Relaxed structures: Bi2Sb2STe5

In Bi2Sb2STe5, one Sb atom in 6 (site 1 of 2) was replaced by Cd, Sn or Pb. All runs used one cell of 30 atoms, in which the atoms and the lattice relaxed.

Cd substituting for Sb (site 1 of 2) in Bi2Sb2STe5 (Cm), 1 in 6, relaxed in r2SCAN+D3(BJ):
30
Lattice="-0.0015 7.3884 0.0017 6.3964 3.693 0.0035 -2.1409 -1.236 -20.1816" pbc="T T T"
Te -0.06 2.486 -20.016
Te 2.18 6.185 -19.996
Te 4.253 9.788 -20.013
Sb -0.018 -0.007 -18.005
Sb 2.117 3.682 -18.004
Cd 4.236 7.372 -17.937
Te 2.065 1.248 -16.402
Te 0.019 4.937 -16.415
Te 4.245 4.858 -16.4
S -0.027 2.479 -13.631
S 2.155 6.171 -13.642
S 4.264 9.819 -13.627
Bi 2.132 3.696 -12.354
Bi 0 7.388 -12.354
Bi 4.265 7.388 -12.326
Te 2.116 1.237 -10.26
Te 0.012 4.933 -10.26
Te 4.261 4.907 -10.258
Sb -0.003 2.462 -8.233
Sb 4.262 2.46 -8.231
Sb 2.134 6.159 -8.247
Te -0.003 -0.001 -6.543
Te 2.129 3.692 -6.541
Te 4.26 7.385 -6.532
Te 2.133 1.233 -3.704
Te 4.266 4.925 -3.703
Te 0.007 4.93 -3.649
Bi 0.003 2.434 -1.882
Bi 4.241 2.479 -1.88
Bi 2.156 6.171 -1.876

Cd substituting for Sb (site 1 of 2) in Bi2Sb2STe5 (Cm), 1 in 6, relaxed in rVV10:
30
Lattice="-0.006 7.5663 -0.005 6.5436 3.778 -0.01 -2.1585 -1.2462 -20.0205" pbc="T T T"
Te -0.022 2.568 -19.864
Te 4.386 10.045 -19.873
Te 2.279 6.363 -19.827
Sb 0.01 0.012 -17.76
Sb 2.195 3.785 -17.765
Cd 4.343 7.554 -17.73
Te 4.374 5.01 -16.152
Te 0.015 5.055 -16.172
Te 2.161 1.286 -16.147
S 2.215 6.325 -13.671
S 4.366 10.047 -13.655
S -0.03 2.55 -13.646
Bi 2.191 3.791 -12.34
Bi 0.009 7.572 -12.34
Bi 4.375 7.573 -12.32
Te 2.172 1.273 -10.227
Te 4.367 5.026 -10.232
Te 0.024 5.06 -10.228
Sb 2.202 6.318 -8.172
Sb 4.37 10.09 -8.153
Sb 0.009 2.532 -8.143
Te 0.014 0.016 -6.428
Te 2.2 3.786 -6.433
Te 4.371 7.57 -6.426
Te 2.185 1.265 -3.745
Te 4.367 5.041 -3.75
Te 0.014 5.055 -3.701
Bi 0.012 2.505 -1.882
Bi 4.355 2.54 -1.887
Bi 2.199 6.316 -1.891

Sn substituting for Sb (site 1 of 2) in Bi2Sb2STe5 (Cm), 1 in 6, spin-polarized, relaxed in r2SCAN+D3(BJ):
30
Lattice="0.0032 7.3867 0.0031 6.402 3.6962 0.0063 -2.1475 -1.2399 -20.3484" pbc="T T T"
Te -0.026 2.456 -20.171
Te 2.13 6.153 -20.173
Te 4.252 9.83 -20.165
Sn 4.249 7.377 -18.185
Sb -0.022 -0.013 -18.126
Sb 2.113 3.682 -18.123
Te 2.095 1.23 -16.48
Te -0.007 4.919 -16.473
Te 4.248 4.894 -16.477
S -0.003 2.461 -13.731
S 2.146 6.162 -13.729
S 4.268 9.847 -13.725
Bi 0.001 0.005 -12.439
Bi 2.14 3.693 -12.436
Bi 4.267 7.387 -12.426
Te 2.129 1.232 -10.358
Te 4.266 4.922 -10.355
Te 0.003 4.925 -10.35
Sb -0.002 2.464 -8.337
Sb 2.129 6.153 -8.337
Sb 4.271 9.847 -8.331
Te 2.125 3.691 -6.638
Te -0.005 7.38 -6.638
Te 4.265 7.386 -6.635
Te 0.004 4.926 -3.697
Te 4.269 4.929 -3.691
Te 2.139 8.617 -3.691
Bi -0.001 2.464 -1.9
Bi 2.132 6.154 -1.891
Bi 4.272 9.848 -1.894

Sn substituting for Sb (site 1 of 2) in Bi2Sb2STe5 (Cm), 1 in 6, spin-polarized, relaxed in rVV10:
30
Lattice="0.0064 7.5608 0.0052 6.5574 3.7859 0.0104 -2.2097 -1.2757 -20.1793" pbc="T T T"
Te -0.026 2.502 -20.023
Te 4.342 2.509 -20.018
Te 2.164 6.288 -20.026
Sn 4.343 7.545 -17.96
Sb 2.151 3.763 -17.886
Sb -0.028 7.539 -17.886
Te 2.131 1.255 -16.229
Te -0.016 5.029 -16.217
Te 4.34 5 -16.224
S -0.008 2.52 -13.711
S 2.202 6.31 -13.707
S 4.372 10.076 -13.7
Bi -0.004 0.002 -12.392
Bi 2.188 3.778 -12.387
Bi 4.368 7.56 -12.372
Te 2.175 1.261 -10.294
Te 0.004 5.04 -10.284
Te 4.368 5.035 -10.289
Sb -0.006 2.518 -8.215
Sb 2.177 6.295 -8.213
Sb 4.372 10.078 -8.205
Te 2.171 3.774 -6.49
Te -0.009 7.55 -6.49
Te 4.364 7.558 -6.486
Te 0.01 5.044 -3.761
Te 4.375 5.049 -3.749
Te 2.197 8.822 -3.749
Bi 0 2.523 -1.927
Bi 2.186 6.3 -1.91
Bi 4.379 10.081 -1.917

Pb substituting for Sb (site 1 of 2) in Bi2Sb2STe5 (Cm), 1 in 6, relaxed in r2SCAN+D3(BJ):
30
Lattice="0.0098 7.3969 0.0062 6.4207 3.707 0.0124 -2.1671 -1.2512 -20.3977" pbc="T T T"
Te -0.001 2.431 -20.29
Te 4.249 2.485 -20.284
Te 2.086 6.132 -20.286
Sb 2.1 3.679 -18.17
Sb -0.031 7.371 -18.17
Pb 4.247 7.38 -18.219
Te 1.969 1.285 -16.5
Te 4.241 4.764 -16.494
Te 0.088 4.978 -16.495
S -0.02 2.481 -13.719
S 2.174 6.182 -13.713
S 4.292 9.841 -13.707
Bi -0.004 -0.002 -12.438
Bi 2.14 3.699 -12.432
Bi 4.283 7.4 -12.402
Te 2.123 1.24 -10.349
Te 0.014 4.935 -10.347
Te 4.279 4.92 -10.343
Sb -0.009 2.459 -8.331
Sb 4.268 2.464 -8.324
Sb 2.135 6.16 -8.327
Te -0.015 -0.009 -6.641
Te 2.128 3.692 -6.635
Te 4.271 7.393 -6.625
Te 0.012 4.934 -3.765
Te 4.287 4.941 -3.73
Te 2.155 8.634 -3.73
Bi 0.003 2.479 -1.948
Bi 2.135 6.16 -1.933
Bi 4.302 9.861 -1.936

Pb substituting for Sb (site 1 of 2) in Bi2Sb2STe5 (Cm), 1 in 6, relaxed in rVV10:
30
Lattice="0.0158 7.5645 0.0085 6.5748 3.7959 0.0171 -2.2305 -1.2878 -20.236" pbc="T T T"
Te -0.006 2.478 -20.136
Te 4.34 2.543 -20.128
Te 2.129 6.266 -20.135
Pb 4.34 7.543 -18.019
Sb 2.139 3.758 -17.909
Sb -0.038 7.528 -17.909
Te 2.044 1.287 -16.243
Te 4.333 4.913 -16.234
Te 0.041 5.06 -16.232
S -0.027 2.534 -13.719
S 2.232 6.326 -13.712
S 4.394 10.061 -13.702
Bi -0.006 -0.002 -12.407
Bi 2.192 3.782 -12.399
Bi 4.383 7.567 -12.37
Te 2.164 1.267 -10.304
Te 0.013 5.045 -10.296
Te 4.376 5.027 -10.295
Sb -0.013 2.513 -8.222
Sb 2.181 6.296 -8.217
Sb 4.382 10.084 -8.205
Te 2.169 3.772 -6.499
Te -0.011 7.548 -6.499
Te 4.367 7.558 -6.489
Te 0.022 5.05 -3.814
Te 4.397 5.059 -3.78
Te 2.218 8.834 -3.78
Bi 0.004 2.536 -1.958
Bi 2.19 6.301 -1.94
Bi 4.411 10.087 -1.941
